Tetragonal TiMnCuAs from first principles

The starting structure is that of TiCu2P (I41/amd), with the Cu on one of its sites replaced by Mn, and P replaced by As.

VASP relaxed the atoms and the lattice in PBE, with PBE PAW potentials (Ti_pv, Mn_pv, Cu, As), a 520 eV cutoff, Gaussian smearing of 0.1 eV and 7×7×7 k-points along the computed cell's own vectors. The spins are collinear and spin–orbit coupling is left out, so no moment has an orbital part. An atom's moment is the part within a sphere round it, so the atoms' moments needn't add up to the cell's. In a test, such moments on V to Ni lay typically 0.2 to 0.4 μB from measured ordered moments. In a test, a search of spin orders like the one below ended with antiparallel spins for three in four known antiferromagnets, and with parallel ones for seven in eight ferromagnets.

Computing times, on virtual CPUs of a shared Intel Xeon server
Method | k-points | Work | Runs | Total CPU time
PBE (VASP) | 7×7×7 | 1 cell of 16 atoms, relaxed | 10 | 9.1 h
A total includes any relaxation, mostly from another method's geometry, and further runs for band edges, spin states, other properties or references, whose cells and meshes can differ.

The PBE formation energy is against the pure elements, each relaxed by the same method, and has no fitted corrections. In a test on known compounds, such values lay typically 0.05 eV per atom from measured enthalpies, and over 0.18 in one case of ten. It doesn't show whether the crystal is stable against other compounds.

The crystal is tetragonal (I41/amd). Its 16-atom cell in POSCAR format:
TiMnCuAs
1.0
0 -3.6858 0
-3.6858 0 0
1.8429 -1.8429 -16.808
Ti Mn Cu As
4 4 4 4
Direct
0.0322 0.4678 0.9356
0.4678 0.0322 0.0644
0.2822 0.7178 0.4356
0.7178 0.2822 0.5644
0.6523 0.8477 0.6955
0.0977 0.9023 0.8045
0.9023 0.0977 0.1955
0.8477 0.6523 0.3045
0.402 0.598 0.1959
0.348 0.152 0.3041
0.598 0.402 0.8041
0.152 0.348 0.6959
0.5453 0.9547 0.9094
0.2047 0.7953 0.5906
0.9547 0.5453 0.0906
0.7953 0.2047 0.4094

Spin moments in μB, in the same order of atoms:
PBE: 0.34 −0.34 0.34 −0.34 2.90 −2.90 2.90 −2.90 −0.01 0.01 0.01 −0.01 0.00 0.00 0.00 0.00

Net spin moment of the 16-atom cell: PBE gives 0.00 μB
Formation energy: PBE gives −0.375 eV/atom
Volume: PBE gives 14.27 Å³ per atom

In PBE the state given has antiparallel spins that cancel, and no gap or one of under 0.1 eV. Its spins started with sizes of 4 μB on Mn. The crystal was first relaxed from a start with parallel spins, and two other patterns of signs were then tried at that geometry. The lower lay 101 meV per atom of Mn below the first state, so it was relaxed in its turn and is the one given. The first had parallel spins, with a net moment of 9.94 μB for this cell. An order that wasn't tried may lie lower. The relaxation kept the symmetry of the atoms and their starting spins. Any distortions of under 0.02 Å were then averaged out.